Ti2WMoS8 (Pmm2)

Ti2WMoS8 was derived from V2WMoS8 (Pmm2; itself made from MoS2 by substitution) by replacing V by Ti.

How was it computed?
Structure relaxed by PBE+D3(BJ) in the program VASP.

Computing times, on virtual CPUs of a shared server
Method | k-points | One run
PBE+D3(BJ) (VASP) | 9×3×6 | not given
TPSS (Quantum ESPRESSO) | 9×3×6 | 8.2 min on 12 CPUs
One run is the wall time to compute the 12-atom cell from scratch, at fixed geometry with those k-points, plus any analysis of its bands, orbitals and charges, which differs between methods.

The density of states is a broadened average over interpolated bands, and can be 20% or more from the value at the Fermi level itself. The formation energy's elemental references include the S8 molecule. A review of the runs doubts the density of states, as the average over energy may be far from the value at the Fermi level itself, and can even change the other way.

Where are the atoms?
The crystal is orthorhombic (Pmm2). Its primitive cell in POSCAR format:
Ti2WMoS8
1.0
0 3.1961 0
0 0 11.8078
5.6301 0 0
S Ti Mo W
8 2 1 1
Direct
0 0.1321 0.3328
0.5 0.3709 0.1706
0 0.8679 0.3328
0.5 0.6291 0.1706
0.5 0.1285 0.8302
0 0.3697 0.6667
0.5 0.8715 0.8302
0 0.6303 0.6667
0.5 0 0.1776
0.5 0.5 0.8286
0 0.5 0.3358
0 0 0.6574

What does the calculation predict?
Formation energy (eV/atom): PBE+D3(BJ) gives −1.057
Volume per atom (Å³): PBE+D3(BJ) gives 17.71
Density of states within 0.4 eV of E_F (states/eV per atom): PBE+D3(BJ) gives 0.53

It has no band gap in PBE+D3(BJ), and the states at the Fermi level are mainly Ti d, S p and Mo d.